Relaxed structures: Ga2BiSe4

In Ga2BiSe4, one Ga atom in 8 (site 1 of 2) was replaced by Al or Zn. All runs used one cell of 28 atoms, in which the atoms and the lattice relaxed.

Al substituting for Ga (site 1 of 2) in Ga2BiSe4 (P4/nnc), 1 in 8, relaxed in r2SCAN (VASP):
{"group": "P-4", "cell": {"a": 7.877, "c": 12.614}, "sites": [["Al", "1b", 0, 0, 0.5], ["Bi", "2g", 0, 0.5, 0.1252], ["Bi", "2g", 0, 0.5, 0.3755], ["Ga", "1a", 0, 0, 0], ["Ga", "1c", 0.5, 0.5, 0], ["Ga", "1d", 0.5, 0.5, 0.5], ["Ga", "2e", 0, 0, 0.2511], ["Ga", "2f", 0.5, 0.5, 0.2497], ["Se", "4h", 0.162, 0.1682, 0.874], ["Se", "4h", 0.1621, 0.8321, 0.6236], ["Se", "4h", 0.3312, 0.6623, 0.8748], ["Se", "4h", 0.3315, 0.3378, 0.6255]]}

Al substituting for Ga (site 1 of 2) in Ga2BiSe4 (P4/nnc), 1 in 8, relaxed in PBEsol (VASP):
{"group": "P-4", "cell": {"a": 7.72, "c": 12.493}, "sites": [["Al", "1b", 0, 0, 0.5], ["Bi", "2g", 0, 0.5, 0.1244], ["Bi", "2g", 0, 0.5, 0.3765], ["Ga", "1a", 0, 0, 0], ["Ga", "1c", 0.5, 0.5, 0], ["Ga", "1d", 0.5, 0.5, 0.5], ["Ga", "2e", 0, 0, 0.2511], ["Ga", "2f", 0.5, 0.5, 0.2496], ["Se", "4h", 0.162, 0.1774, 0.874], ["Se", "4h", 0.1623, 0.8225, 0.6239], ["Se", "4h", 0.322, 0.6624, 0.8749], ["Se", "4h", 0.3223, 0.3377, 0.6255]]}

Zn substituting for Ga (site 1 of 2) in Ga2BiSe4 (P4/nnc), 1 in 8, relaxed in r2SCAN (VASP):
{"group": "P-4", "cell": {"a": 7.81, "c": 12.685}, "sites": [["Bi", "2g", 0, 0.5, 0.115], ["Bi", "2g", 0, 0.5, 0.362], ["Ga", "1a", 0, 0, 0], ["Ga", "1c", 0.5, 0.5, 0], ["Ga", "1d", 0.5, 0.5, 0.5], ["Ga", "2e", 0, 0, 0.253], ["Ga", "2f", 0.5, 0.5, 0.2503], ["Se", "4h", 0.1615, 0.1709, 0.8748], ["Se", "4h", 0.1671, 0.8288, 0.6277], ["Se", "4h", 0.3284, 0.3377, 0.6255], ["Se", "4h", 0.3291, 0.6614, 0.875], ["Zn", "1b", 0, 0, 0.5]]}

Zn substituting for Ga (site 1 of 2) in Ga2BiSe4 (P4/nnc), 1 in 8, relaxed in PBEsol (VASP):
{"group": "P-4", "cell": {"a": 7.642, "c": 12.552}, "sites": [["Bi", "2g", 0, 0.5, 0.11], ["Bi", "2g", 0, 0.5, 0.3594], ["Ga", "1a", 0, 0, 0], ["Ga", "1c", 0.5, 0.5, 0], ["Ga", "1d", 0.5, 0.5, 0.5], ["Ga", "2e", 0, 0, 0.2535], ["Ga", "2f", 0.5, 0.5, 0.2504], ["Se", "4h", 0.1616, 0.1807, 0.8749], ["Se", "4h", 0.1668, 0.8188, 0.6271], ["Se", "4h", 0.3185, 0.3375, 0.6256], ["Se", "4h", 0.3191, 0.6616, 0.8751], ["Zn", "1b", 0, 0, 0.5]]}
